Relaxed structures: CuAl6

In CuAl6, a fraction x of the Cu atoms was replaced by Co. Every composition used one cell of 14 atoms with 2 of these sites, and the atoms and the lattice relaxed.

CuAl6 (Fmmm), relaxed in r2SCAN (VASP):
{"group": "Fmmm", "cell": {"a": 3.965, "b": 3.971, "c": 26.889}, "sites": [["Al", "8i", 0, 0, 0.1378], ["Al", "8i", 0, 0, 0.2871], ["Al", "8i", 0, 0, 0.4381], ["Cu", "4a", 0, 0, 0]]}

CuAl6 (Fmmm), relaxed in PBEsol (VASP):
{"group": "Fmmm", "cell": {"a": 3.987, "b": 3.988, "c": 26.981}, "sites": [["Al", "8i", 0, 0, 0.1375], ["Al", "8i", 0, 0, 0.2872], ["Al", "8i", 0, 0, 0.4388], ["Cu", "4a", 0, 0, 0]]}

CoCuAl12 (Cmmm), relaxed in PBEsol (VASP):
{"group": "Cmmm", "cell": {"a": 3.969, "b": 26.821, "c": 3.951}, "sites": [["Al", "4i", 0, 0.1355, 0], ["Al", "4i", 0, 0.2879, 0], ["Al", "4i", 0, 0.4425, 0], ["Al", "4j", 0, 0.0575, 0.5], ["Al", "4j", 0, 0.2122, 0.5], ["Al", "4j", 0, 0.3646, 0.5], ["Co", "2a", 0, 0, 0], ["Cu", "2c", 0, 0.5, 0.5]]}

CoAl6 (Fmmm), relaxed in r2SCAN (VASP):
{"group": "Fmmm", "cell": {"a": 3.92, "b": 3.924, "c": 26.539}, "sites": [["Al", "8i", 0, 0, 0.134], ["Al", "8i", 0, 0, 0.2884], ["Al", "8i", 0, 0, 0.4446], ["Co", "4a", 0, 0, 0]]}

CoAl6 (Fmmm), relaxed in PBEsol (VASP):
{"group": "Fmmm", "cell": {"a": 3.935, "b": 3.937, "c": 26.704}, "sites": [["Al", "8i", 0, 0, 0.1336], ["Al", "8i", 0, 0, 0.2885], ["Al", "8i", 0, 0, 0.4452], ["Co", "4a", 0, 0, 0]]}
